Relaxed structures: K2VCl3F

In K2VCl3F, one Cl atom in 15 (next to 1 V) was replaced by S, Se or Br. All runs used one cell of 35 atoms, in which the atoms and the lattice relaxed.

K2VCl3F (Immm), spin-polarized, not the ground state, relaxed in HSE12:
{"group": "Immm", "cell": {"a": 4.149, "b": 5.001, "c": 16.088}, "sites": [["Cl", "2d", 0, 0.5, 0], ["Cl", "4i", 0, 0, 0.1576], ["F", "2b", 0, 0.5, 0.5], ["K", "4i", 0, 0, 0.3544], ["V", "2a", 0, 0, 0]]}

S substituting for Cl (next to 1 V) in K2VCl3F (Immm), 1 in 15, spin-polarized, not the ground state, relaxed in HSE06:
35
Lattice="8.2394 -4.9998 0 6.1798 2.5002 -8.084 6.1798 2.5002 8.084" pbc="T T T"
V 6.173 2.498 -8.067
K 8.215 0.019 -5.702
K 12.359 0 -5.728
Cl 14.401 -2.486 -5.537
Cl 4.108 0.017 -2.515
Cl 8.256 0.021 -2.526
Cl 12.359 0 -2.515
Cl 16.462 -0.02 -2.526
K 10.302 -2.487 -2.393
K 14.41 -2.497 -2.363
K 10.309 2.498 -2.363
F 10.418 0.007 -0.075
F 14.301 -0.006 -0.075
Cl 8.254 -2.494 -0.021
Cl 12.355 -2.474 -0.023
F 2.06 0 0.044
V 4.126 0.003 0.017
F 6.203 0.008 0.007
V 8.263 0.001 -0.008
V 16.455 -0.001 -0.008
F 18.516 -0.007 0.007
Cl 8.24 2.5 0.016
Cl 12.363 2.475 -0.023
V 12.359 0 0.216
K 10.324 -2.518 2.382
S 12.359 0 2.449
K 6.159 2.492 2.395
K 10.32 2.509 2.395
Cl 4.137 -0.013 2.547
Cl 8.263 -0.01 2.513
Cl 16.455 0.011 2.513
K 12.359 0 5.644
Cl 6.192 2.483 5.569
K 8.237 -0.012 5.691
Cl 10.285 -0.005 8.063

S substituting for Cl (next to 1 V) in K2VCl3F (Immm), 1 in 15, spin-polarized, not the ground state, relaxed in PBEsol:
35
Lattice="8.1316 -4.8831 0 6.0979 2.4403 -7.9335 6.0979 2.4403 7.9335" pbc="T T T"
V 6.098 2.429 -7.908
K 8.095 -0.052 -5.62
K 12.196 -0.001 -5.605
Cl 14.222 -2.437 -5.455
Cl 8.143 0.026 -2.456
Cl 12.196 -0.001 -2.469
Cl 16.25 -0.029 -2.456
K 10.151 -2.415 -2.354
Cl 4.037 0.007 -2.442
K 14.221 -2.44 -2.329
K 10.172 2.437 -2.329
Cl 12.183 -2.438 -0.081
Cl 12.21 2.435 -0.081
Cl 8.117 -2.441 -0.02
V 4.066 0.01 0.026
F 6.107 0.014 -0.008
V 8.141 0 0.002
F 10.191 0.003 -0.014
F 14.202 -0.006 -0.014
V 16.252 -0.003 0.002
F 18.286 -0.017 -0.008
Cl 8.131 2.44 0.018
F 2.033 0 0.058
V 12.196 -0.001 0.189
K 10.2 -2.391 2.314
K 14.187 -2.379 2.335
K 10.206 2.376 2.335
Cl 4.073 -0.006 2.478
Cl 8.085 -0.004 2.457
S 12.196 -0.001 2.475
Cl 16.308 0.001 2.457
K 12.196 -0.001 5.52
Cl 6.127 2.432 5.491
K 8.144 -0.028 5.579
Cl 10.178 -0.003 7.913

S substituting for Cl (next to 1 V) in K2VCl3F (Immm), 1 in 15, spin-polarized, not the ground state, relaxed in r2SCAN:
35
Lattice="8.1985 -4.9638 0 6.149 2.4821 -8.0105 6.149 2.4821 8.0105" pbc="T T T"
V 6.14 2.478 -7.992
K 8.178 0.027 -5.663
K 12.298 0 -5.678
Cl 14.326 -2.468 -5.474
Cl 4.085 0.014 -2.503
Cl 8.216 0.021 -2.518
Cl 12.298 0 -2.506
Cl 16.38 -0.021 -2.518
K 10.248 -2.47 -2.37
K 14.338 -2.484 -2.339
K 10.257 2.484 -2.339
F 10.343 0.008 -0.059
F 14.253 -0.007 -0.059
Cl 8.209 -2.478 -0.021
Cl 12.292 -2.464 -0.032
V 4.108 0.005 0.019
F 6.178 0.008 0.005
V 8.23 0.001 -0.011
V 16.366 0 -0.011
F 18.418 -0.008 0.005
Cl 8.199 2.482 0.013
Cl 12.304 2.465 -0.032
F 2.05 0 0.055
V 12.298 0 0.214
K 10.269 -2.508 2.348
K 6.132 2.47 2.363
K 10.265 2.495 2.363
Cl 4.12 -0.013 2.537
Cl 8.217 -0.011 2.502
S 12.298 0 2.455
Cl 16.379 0.011 2.502
Cl 6.163 2.469 5.507
K 8.198 -0.011 5.64
K 12.298 0 5.608
Cl 10.238 -0.004 7.99

S substituting for Cl (next to 1 V) in K2VCl3F (Immm), 1 in 15, spin-polarized, not the ground state, relaxed in HSE12:
35
Lattice="8.2182 -4.9994 0 6.1639 2.5 -8.0778 6.1639 2.5 8.0778" pbc="T T T"
V 6.157 2.497 -8.062
K 8.194 0.015 -5.694
K 12.328 0 -5.719
Cl 14.364 -2.487 -5.53
Cl 4.097 0.018 -2.517
Cl 8.238 0.022 -2.528
Cl 12.328 0 -2.503
Cl 16.417 -0.021 -2.528
K 10.274 -2.49 -2.392
K 14.374 -2.501 -2.363
K 10.281 2.502 -2.363
F 10.391 0.007 -0.076
F 14.264 -0.006 -0.076
Cl 8.231 -2.494 -0.021
Cl 12.323 -2.472 -0.023
F 2.055 0 0.041
V 4.116 0.003 0.016
F 6.186 0.01 0.005
V 8.243 0.001 -0.007
V 16.412 -0.001 -0.007
F 18.469 -0.009 0.005
Cl 8.218 2.5 0.016
Cl 12.332 2.473 -0.023
V 12.328 0 0.213
K 10.298 -2.514 2.384
K 14.361 -2.504 2.396
S 12.328 0 2.446
K 10.294 2.505 2.396
Cl 4.127 -0.013 2.548
Cl 8.24 -0.011 2.515
Cl 16.415 0.012 2.515
K 12.328 0 5.632
Cl 6.176 2.482 5.561
K 8.217 -0.009 5.686
Cl 10.261 -0.005 8.057

Se substituting for Cl (next to 1 V) in K2VCl3F (Immm), 1 in 15, spin-polarized, not the ground state, relaxed in HSE06:
35
Lattice="8.2483 -5.0089 0 6.1866 2.505 -8.1193 6.1866 2.505 8.1193" pbc="T T T"
V 6.182 2.501 -8.103
K 12.373 0.001 -5.77
K 8.236 0.074 -5.723
Cl 14.397 -2.488 -5.565
Cl 4.095 0.022 -2.511
Cl 8.267 0.032 -2.532
Cl 12.373 0.001 -2.532
Cl 16.479 -0.031 -2.532
K 10.303 -2.484 -2.421
K 6.176 2.497 -2.37
K 10.322 2.513 -2.37
F 10.431 0.013 -0.11
F 14.315 -0.012 -0.11
Cl 8.287 -2.5 -0.015
Cl 12.364 -2.478 -0.034
V 4.129 0.004 0.016
F 6.21 -0.008 -0.004
V 8.277 0.002 -0.016
V 16.469 -0.001 -0.016
F 18.536 0.009 -0.004
Cl 8.249 2.505 0.015
Cl 12.381 2.479 -0.034
Cl 16.459 2.501 -0.015
F 2.062 0 0.081
V 12.373 0.001 0.165
K 10.323 -2.577 2.396
K 6.19 2.451 2.409
K 10.308 2.559 2.409
Cl 8.274 -0.019 2.506
Se 12.373 0.001 2.536
Cl 16.472 0.021 2.506
Cl 4.162 -0.015 2.554
Cl 6.216 2.484 5.608
K 8.256 -0.02 5.698
K 12.373 0.001 5.765

Se substituting for Cl (next to 1 V) in K2VCl3F (Immm), 1 in 15, spin-polarized, not the ground state, relaxed in PBEsol:
35
Lattice="8.1369 -4.8915 0 6.1012 2.4433 -7.9733 6.1012 2.4433 7.9733" pbc="T T T"
V 6.102 2.434 -7.95
K 12.204 -0.003 -5.665
K 8.109 0.012 -5.631
Cl 14.208 -2.439 -5.49
Cl 8.142 0.035 -2.46
Cl 12.204 -0.003 -2.501
Cl 16.265 -0.041 -2.46
K 10.151 -2.41 -2.393
Cl 4.025 0.007 -2.438
K 14.222 -2.444 -2.336
K 10.185 2.438 -2.336
Cl 12.179 -2.448 -0.088
F 10.196 0.026 -0.053
F 14.211 -0.032 -0.053
Cl 12.228 2.442 -0.088
Cl 8.182 -2.444 -0.006
V 4.067 0.009 0.023
F 6.111 -0.024 -0.018
V 8.151 0.001 -0.007
V 16.256 -0.007 -0.007
F 18.296 0.018 -0.018
Cl 8.135 2.443 0.012
Cl 16.225 2.438 -0.006
F 2.034 0 0.095
V 12.204 -0.003 0.138
K 10.196 -2.461 2.342
K 14.224 -2.429 2.346
K 10.183 2.423 2.346
Cl 8.094 -0.014 2.447
Cl 16.313 0.008 2.447
Cl 4.098 -0.01 2.483
Se 12.204 -0.003 2.567
Cl 6.144 2.435 5.536
K 8.155 -0.039 5.58
K 12.204 -0.003 5.667

Se substituting for Cl (next to 1 V) in K2VCl3F (Immm), 1 in 15, spin-polarized, not the ground state, relaxed in r2SCAN:
35
Lattice="8.2025 -4.9737 0 6.1514 2.486 -8.043 6.1514 2.486 8.043" pbc="T T T"
V 6.144 2.482 -8.026
K 12.303 -0.001 -5.718
K 8.19 0.079 -5.68
Cl 14.312 -2.471 -5.501
Cl 4.071 0.016 -2.5
Cl 8.221 0.028 -2.522
Cl 12.303 -0.001 -2.526
Cl 16.385 -0.031 -2.522
K 10.246 -2.467 -2.399
K 6.138 2.476 -2.349
K 10.266 2.496 -2.349
F 10.344 0.017 -0.086
F 14.262 -0.019 -0.086
Cl 8.245 -2.483 -0.012
Cl 12.294 -2.473 -0.041
V 4.109 0.004 0.018
F 6.182 -0.016 -0.009
V 8.239 0 -0.019
V 16.367 -0.002 -0.019
F 18.424 0.014 -0.009
Cl 8.202 2.486 0.008
Cl 12.312 2.471 -0.041
Cl 16.361 2.481 -0.012
F 2.051 0 0.093
V 12.303 -0.001 0.16
K 10.265 -2.567 2.363
K 6.159 2.438 2.374
K 10.245 2.533 2.374
Cl 4.143 -0.018 2.542
Cl 8.218 -0.02 2.494
Se 12.303 -0.001 2.543
Cl 16.388 0.018 2.494
Cl 6.182 2.469 5.543
K 8.209 -0.021 5.644
K 12.303 -0.001 5.731

Se substituting for Cl (next to 1 V) in K2VCl3F (Immm), 1 in 15, spin-polarized, not the ground state, relaxed in HSE12:
35
Lattice="8.2271 -5.0081 0 6.1704 2.5041 -8.1122 6.1704 2.5041 8.1122" pbc="T T T"
V 6.165 2.5 -8.097
K 12.341 0 -5.761
K 8.216 0.07 -5.715
Cl 14.361 -2.488 -5.558
Cl 4.084 0.022 -2.513
Cl 8.25 0.032 -2.532
Cl 12.341 0 -2.522
Cl 16.432 -0.032 -2.532
K 10.274 -2.487 -2.422
K 6.161 2.492 -2.37
K 10.294 2.517 -2.37
F 10.405 0.013 -0.106
F 14.277 -0.013 -0.106
Cl 8.263 -2.499 -0.015
Cl 12.332 -2.476 -0.034
V 4.119 0.004 0.015
F 6.193 -0.006 -0.007
V 8.256 0.002 -0.015
V 16.426 -0.001 -0.015
F 18.488 0.006 -0.007
Cl 8.227 2.504 0.015
Cl 12.349 2.476 -0.034
Cl 16.418 2.5 -0.015
F 2.057 0 0.077
V 12.341 0 0.162
K 10.296 -2.574 2.397
K 6.174 2.455 2.409
K 10.28 2.553 2.409
Cl 8.246 -0.02 2.508
Se 12.341 0 2.535
Cl 16.435 0.02 2.508
Cl 4.15 -0.016 2.554
Cl 6.2 2.482 5.599
K 8.237 -0.017 5.69
K 12.341 0 5.754

Br substituting for Cl (next to 1 V) in K2VCl3F (Immm), 1 in 15, spin-polarized, not the ground state, relaxed in HSE06:
35
Lattice="8.3249 -5.0104 0 6.2436 2.505 -8.0938 6.2436 2.505 8.0938" pbc="T T T"
K 12.487 0 -5.769
K 8.333 0.071 -5.727
Cl 14.546 -2.503 -5.548
Cl 12.487 0 -2.581
Cl 4.145 0.005 -2.528
Cl 8.314 0.011 -2.543
Cl 16.661 -0.011 -2.543
K 10.398 -2.49 -2.376
K 14.565 -2.499 -2.344
K 10.41 2.499 -2.344
F 10.41 0.017 -0.06
V 12.487 0 -0.053
F 14.564 -0.017 -0.06
Cl 8.365 -2.505 0.01
Cl 12.482 -2.507 -0.006
V 0.002 0 0.002
F 2.081 0 0.046
V 4.16 0 0.002
F 6.245 -0.029 -0.003
V 8.333 0 -0.012
V 16.642 -0.001 -0.012
F 18.729 0.029 -0.003
Cl 8.325 2.505 0
Cl 12.492 2.506 -0.006
Cl 16.609 2.505 0.01
K 10.398 -2.577 2.367
K 6.267 2.448 2.36
K 10.382 2.561 2.36
Cl 4.185 -0.003 2.546
Cl 8.342 -0.009 2.524
Cl 16.633 0.008 2.524
Br 12.487 0 2.63
Cl 6.261 2.5 5.566
K 8.332 -0.016 5.717
K 12.487 0 5.854

Br substituting for Cl (next to 1 V) in K2VCl3F (Immm), 1 in 15, spin-polarized, not the ground state, relaxed in PBEsol:
35
Lattice="8.2418 -4.883 0 6.1823 2.4431 -7.9143 6.1823 2.4431 7.9143" pbc="T T T"
K 12.364 0.002 -5.771
K 8.203 0.093 -5.593
Cl 14.379 -2.42 -5.427
Cl 4.101 0.003 -2.456
Cl 8.201 0.01 -2.483
Cl 12.364 0.002 -2.535
Cl 16.527 -0.006 -2.483
K 10.348 -2.406 -2.336
K 14.438 -2.387 -2.294
K 10.29 2.391 -2.294
F 10.305 0.04 -0.097
V 12.364 0.002 -0.058
F 14.423 -0.036 -0.097
V 8.245 -4.866 0.007
Cl 12.457 -2.453 0.014
Cl 8.45 -2.437 -0.005
F 6.18 -0.194 0.001
V 4.118 -0.016 0.007
V 8.241 -0.011 -0.018
V 16.487 0.015 -0.018
F 18.547 0.198 0.001
Cl 8.243 2.443 0.017
Cl 16.278 2.44 -0.005
Cl 12.271 2.457 0.014
F 2.061 0 0.091
K 10.343 -2.532 2.322
K 6.227 2.408 2.335
K 10.259 2.479 2.335
Cl 4.166 -0.019 2.488
Cl 8.263 -0.023 2.453
Cl 16.465 0.027 2.453
Br 12.364 0.002 2.571
Cl 6.203 2.441 5.459
K 8.198 -0.034 5.578
K 12.364 0.002 5.821

Br substituting for Cl (next to 1 V) in K2VCl3F (Immm), 1 in 15, spin-polarized, not the ground state, relaxed in r2SCAN:
35
Lattice="8.2929 -4.969 0 6.2193 2.4839 -8.0132 6.2193 2.4839 8.0132" pbc="T T T"
K 12.439 -0.001 -5.731
K 8.296 0.078 -5.671
Cl 14.484 -2.481 -5.475
Cl 12.439 -0.001 -2.575
Cl 4.128 0.004 -2.515
Cl 8.275 0.01 -2.532
Cl 16.603 -0.011 -2.532
K 10.362 -2.465 -2.352
K 14.507 -2.471 -2.315
K 10.37 2.469 -2.315
F 10.37 0.026 -0.072
V 12.439 -0.001 -0.055
F 14.508 -0.028 -0.072
Cl 8.352 -2.484 0.01
Cl 12.434 -2.488 -0.003
V 0.002 0.002 0.003
V 4.144 -0.002 0.003
F 6.221 -0.046 0
V 8.301 -0.001 -0.013
V 16.577 -0.001 -0.013
F 18.656 0.045 0
Cl 8.292 2.484 0.001
Cl 12.444 2.486 -0.003
Cl 16.526 2.482 0.01
F 2.073 0 0.058
K 10.362 -2.563 2.342
K 6.245 2.429 2.333
K 10.34 2.538 2.333
Cl 4.175 -0.004 2.538
Cl 8.315 -0.012 2.512
Cl 16.562 0.01 2.512
Br 12.439 -0.001 2.616
Cl 6.238 2.48 5.498
K 8.296 -0.02 5.661
K 12.439 -0.001 5.814

Br substituting for Cl (next to 1 V) in K2VCl3F (Immm), 1 in 15, spin-polarized, not the ground state, relaxed in HSE12:
35
Lattice="8.3042 -5.0095 0 6.2281 2.5046 -8.0869 6.2281 2.5046 8.0869" pbc="T T T"
K 12.456 0 -5.76
K 8.312 0.07 -5.722
Cl 14.511 -2.502 -5.54
Cl 12.456 0 -2.582
Cl 4.134 0.005 -2.529
Cl 8.294 0.011 -2.544
Cl 16.619 -0.011 -2.544
K 10.372 -2.489 -2.375
K 14.529 -2.499 -2.345
K 10.383 2.499 -2.345
F 10.384 0.015 -0.059
V 12.456 0 -0.053
F 14.528 -0.015 -0.059
Cl 8.342 -2.505 0.01
Cl 12.453 -2.506 -0.006
V 0.002 0 0.002
F 2.076 0 0.045
V 4.15 0 0.002
F 6.23 -0.027 -0.003
V 8.312 0 -0.011
V 16.601 -0.001 -0.011
F 18.682 0.027 -0.003
Cl 8.304 2.505 0
Cl 12.459 2.506 -0.006
Cl 16.57 2.505 0.01
K 10.372 -2.575 2.365
K 6.252 2.448 2.36
K 10.356 2.561 2.36
Cl 4.174 -0.003 2.547
Cl 8.321 -0.009 2.526
Cl 16.592 0.009 2.526
Br 12.456 0 2.631
Cl 6.246 2.499 5.558
K 8.312 -0.016 5.712
K 12.456 0 5.846
